Relaxed structures: Cs2NaIrCl6

In Cs2NaIrCl6, one Cl atom in 18 was replaced by O or Se. All runs used one cell of 30 atoms, in which the atoms and the lattice relaxed.

Cs2NaIrCl6 (P-3m1), relaxed in HSE06:
{"group": "P-3m1", "cell": {"a": 7.374, "c": 6.702}, "sites": [["Cl", "6i", 0.1506, 0.3011, 0.7051], ["Cs", "2d", "1/3", "2/3", 0.3009], ["Ir", "1b", 0, 0, 0.5], ["Na", "1a", 0, 0, 0]]}

Cs2NaIrCl6 (P-3m1), relaxed in PBEsol:
{"group": "P-3m1", "cell": {"a": 7.171, "c": 6.64}, "sites": [["Cl", "6i", 0.1543, 0.3085, 0.7053], ["Cs", "2d", "1/3", "2/3", 0.3007], ["Ir", "1b", 0, 0, 0.5], ["Na", "1a", 0, 0, 0]]}

O substituting for Cl in Cs2NaIrCl6 (P-3m1), 1 in 18, spin-polarized, relaxed in HSE06:
30
Lattice="7.5047 0.1086 6.7977 -3.5181 6.4419 6.6464 -3.5467 -6.273 6.4743" pbc="T T T"
Ir 0.101 0.054 3.364
O 1.408 0.811 4.473
Cl 0.071 -1.878 4.714
Cl -1.584 1.008 4.717
Na 0.371 0.202 6.52
Na -3.491 6.425 6.671
Cl -3.45 -4.304 8.446
Cl -1.392 -0.795 8.527
Cl 0.271 2.085 8.548
Cs -3.437 2.254 8.505
Cl 1.926 -0.804 8.573
Cl -1.759 5.525 8.634
Cl 5.884 -0.833 8.73
Cs 3.948 2.276 8.74
Cs 0.094 -4.163 8.801
Ir 0.246 0.165 9.925
Cl -5.451 1.089 11.148
Cs -3.444 -1.991 11.156
Cl 0.219 -1.745 11.326
Cl -1.437 1.126 11.277
Cl 1.895 1.132 11.319
Cl 2.231 -5.266 11.384
Cs 3.9 -1.967 11.359
Cs 0.196 4.377 11.439
Cl 3.95 4.573 11.521
Na 0.244 0.214 13.281
Cl 2.005 -0.723 15.213
Cl 0.314 2.145 15.246
Cl -1.33 -0.751 15.287
Ir 0.359 0.224 16.619

O substituting for Cl in Cs2NaIrCl6 (P-3m1), 1 in 18, spin-polarized, relaxed in PBEsol:
30
Lattice="7.3101 0.1317 6.7434 -3.4041 6.252 6.5931 -3.4592 -6.0834 6.4025" pbc="T T T"
Ir 0.098 0.053 3.321
O 1.42 0.82 4.424
Cl 0.057 -1.867 4.665
Cl -1.58 0.999 4.666
Na 0.394 0.222 6.455
Na -3.369 6.215 6.609
Cl -3.372 -4.13 8.33
Cl -1.369 -0.782 8.441
Cs -3.334 2.177 8.421
Cl 1.929 -0.783 8.507
Cl 0.269 2.093 8.472
Cl -1.657 5.329 8.55
Cs 0.08 -4.028 8.742
Cl 5.694 -0.807 8.657
Cs 3.841 2.24 8.657
Ir 0.25 0.183 9.839
Cs -3.318 -1.975 11.043
Cl -5.242 1.066 11.045
Cl 0.227 -1.711 11.242
Cl -1.436 1.134 11.173
Cl 1.883 1.159 11.225
Cl 2.142 -5.064 11.29
Cs 3.79 -1.888 11.274
Cs 0.18 4.312 11.343
Cl 3.866 4.4 11.426
Na 0.241 0.251 13.168
Cl 2.007 -0.699 15.073
Cl 0.331 2.163 15.123
Cl -1.318 -0.719 15.152
Ir 0.371 0.241 16.474

O substituting for Cl in Cs2NaIrCl6 (P-3m1), 1 in 18, spin-polarized, relaxed in r2SCAN:
30
Lattice="7.4124 0.1456 6.6432 -3.4462 6.3357 6.5005 -3.5102 -6.155 6.299" pbc="T T T"
Ir 0.1 0.058 3.278
O 1.42 0.825 4.379
Cl 0.063 -1.888 4.625
Cl -1.602 1.019 4.624
Na 0.359 0.209 6.375
Na -3.41 6.31 6.521
Cl -3.416 -4.168 8.182
Cs -3.387 2.219 8.17
Cl -1.403 -0.788 8.304
Cl 1.949 -0.794 8.347
Cl 0.27 2.127 8.314
Cs 3.904 2.275 8.413
Cl -1.671 5.409 8.414
Cs 0.107 -4.051 8.469
Cl 5.765 -0.807 8.503
Ir 0.253 0.192 9.688
Cl -5.311 1.095 10.89
Cs -3.36 -1.991 11.005
Cl -1.447 1.163 11.03
Cl 2.169 -5.098 11.131
Cl 0.236 -1.732 11.094
Cl 1.919 1.183 11.064
Cs 3.857 -1.89 11.223
Cs 0.2 4.389 11.315
Cl 3.926 4.476 11.291
Na 0.254 0.259 12.964
Cl 2.037 -0.695 14.821
Cl -1.336 -0.715 14.907
Cl 0.339 2.209 14.859
Ir 0.38 0.266 16.222

Se substituting for Cl in Cs2NaIrCl6 (P-3m1), 1 in 18, spin-polarized, relaxed in HSE06:
30
Lattice="7.3173 -0.0624 6.658 -3.7821 6.3925 6.7335 -3.7372 -6.4397 6.8026" pbc="T T T"
Ir 0.02 0.016 3.39
Cl -1.686 0.957 4.735
Se 1.713 0.994 4.737
Cl -0.02 -1.923 4.751
Na 7.284 -0.076 6.662
Na -0.114 -0.033 6.779
Cl 5.601 -1.056 8.608
Cs -0.038 -4.312 8.68
Cl -1.793 -1 8.74
Cl 1.538 -1.021 8.749
Cs 3.568 2.028 8.698
Cl -2.133 5.421 8.716
Cl -3.76 -4.526 8.778
Cl -0.121 1.876 8.764
Cs -3.819 2.121 8.81
Ir -0.123 -0.058 10.123
Cl 1.939 -5.536 11.448
Cs 3.605 -2.205 11.363
Cs -0.048 4.161 11.41
Cl 3.572 4.412 11.393
Cs -3.828 -2.103 11.465
Cl -0.129 -1.994 11.475
Cl -1.783 0.909 11.504
Cl 1.554 0.884 11.501
Cl -5.838 0.929 11.561
Na -0.131 -0.103 13.469
Cl -1.819 -1.071 15.437
Cl -0.162 1.818 15.448
Cl 1.508 -1.06 15.456
Ir -0.167 -0.103 16.823

Se substituting for Cl in Cs2NaIrCl6 (P-3m1), 1 in 18, spin-polarized, relaxed in PBEsol:
30
Lattice="7.1144 -0.0489 6.5979 -3.6645 6.2004 6.6699 -3.6358 -6.2485 6.7321" pbc="T T T"
Ir 0.028 0.023 3.362
Cl -0.025 -1.91 4.708
Cl -1.681 0.952 4.687
Se 1.73 1.007 4.7
Na -0.082 -0.008 6.709
Cl 5.41 -1.037 8.534
Cs -0.042 -4.18 8.592
Cl -1.769 -0.992 8.649
Cs 3.454 1.984 8.594
Cl -2.023 5.234 8.63
Cl -3.66 -4.346 8.677
Cl 1.546 -1.005 8.666
Cl -0.117 1.88 8.686
Cs -3.704 2.039 8.723
Ir -0.113 -0.052 10.028
Cl 1.843 -5.33 11.337
Cs 3.504 -2.132 11.27
Cs -0.068 4.076 11.32
Cl 3.477 4.236 11.288
Cs -3.7 -2.08 11.355
Cl -0.111 -1.984 11.363
Cl -5.625 0.914 11.446
Cl -1.771 0.906 11.397
Cl 1.554 0.893 11.393
Na -0.123 -0.093 13.338
Na 3.418 6.129 13.264
Cl -1.806 -1.052 15.29
Cl 1.509 -1.054 15.304
Cl -0.145 1.821 15.298
Ir -0.156 -0.094 16.661

Se substituting for Cl in Cs2NaIrCl6 (P-3m1), 1 in 18, spin-polarized, relaxed in r2SCAN:
30
Lattice="7.2072 -0.0526 6.4888 -3.7175 6.2886 6.5624 -3.685 -6.3376 6.6256" pbc="T T T"
Ir 0.028 0.022 3.305
Cl -1.704 0.963 4.636
Se 1.742 1.014 4.624
Cl -0.019 -1.941 4.652
Na 7.168 -0.071 6.487
Na -0.094 -0.021 6.605
Cs -0.044 -4.241 8.306
Cs 3.515 2.014 8.349
Cl 5.467 -1.06 8.359
Cl -3.716 -4.404 8.515
Cl -1.799 -1.009 8.489
Cl 1.566 -1.023 8.506
Cl -0.118 1.906 8.523
Cs -3.756 2.075 8.453
Cl -2.055 5.305 8.459
Ir -0.117 -0.053 9.868
Cl 3.519 4.293 11.129
Cl 1.86 -5.408 11.173
Cs 3.547 -2.166 11.206
Cl -0.119 -2.013 11.206
Cl -1.801 0.92 11.238
Cl 1.575 0.902 11.239
Cs -3.76 -2.09 11.306
Cl -5.704 0.935 11.293
Cs -0.062 4.113 11.268
Na -0.126 -0.097 13.126
Cl -1.835 -1.071 15.018
Cl 1.532 -1.069 15.04
Cl -0.152 1.847 15.029
Ir -0.163 -0.096 16.394
